Ag7Cu3 (P4mm)

The starting structure is a calculated one from the Open Quantum Materials Database.

The geometry is from r2SCAN (our DFT code, 500 eV cutoff) under symmetry constraints. Values from PBEsol (our DFT code) and the machine-learned potential PET-OMAD-S follow a separate relaxation.

Computing times, on virtual CPUs of a shared Intel Xeon server
Method | k-points | One run
r2SCAN (our DFT code) | 11×11×2 | 3.9 min on 1 CPU
r2SCAN (VASP) | 11×11×2 | not given
PBEsol (our DFT code) | 11×11×2 | 1.9 min on 1 CPU
r2SCAN+SOC (our DFT code) | 11×11×2 | 5.1 min on 2 CPUs
HSE06 (our DFT code) | 10×10×2 | 2 min on 8 CPUs
PET-OMAD-S | n/a | under 1 s on 1 CPU
One run is the wall time to compute the 10-atom cell from scratch, at fixed geometry with those k-points, plus any analysis of its bands, orbitals and charges, which differs between methods.

The density of states is a broadened average over interpolated bands, and can be 20% or more from the value at the Fermi level itself.

data_Ag7Cu3
_symmetry_space_group_name_H-M 'P4mm'
_symmetry_Int_Tables_number 99
_cell_length_a 2.869
_cell_length_b 2.869
_cell_length_c 18.873
_cell_angle_alpha 90
_cell_angle_beta 90
_cell_angle_gamma 90
loop_
_atom_site_label
_atom_site_fract_x
_atom_site_fract_y
_atom_site_fract_z
Cu1 0 0 0.0017
Cu2 0 0 0.1881
Cu3 0.5 0.5 0.2613
Ag1 0 0 0.3549
Ag2 0 0 0.5762
Ag3 0 0 0.7974
Ag4 0.5 0.5 0.0948
Ag5 0.5 0.5 0.4656
Ag6 0.5 0.5 0.6869
Ag7 0.5 0.5 0.9083

At 0 K, PBEsol finds no imaginary vibration at the zone centre. In r2SCAN it is unstable against its elements.

Property | r2SCAN | PBEsol | PET-OMAD-S
Formation energy (eV/atom) | 0.057 | 0.048 | 0.046
Volume per atom (Å³) | 15.54 | 15.07 | 15.05
Bulk modulus (GPa) | n/a | 130 | 124
Density of states at E_F (states/eV per atom) | 0.27 | 0.28 | n/a
Shear modulus (GPa) | n/a | 40 | 37
Debye temperature from elasticity (K) | n/a | 264 | 257
Highest phonon at Γ (cm⁻¹) | n/a | 222 | 220

It has no band gap in r2SCAN. It has none in HSE06 either.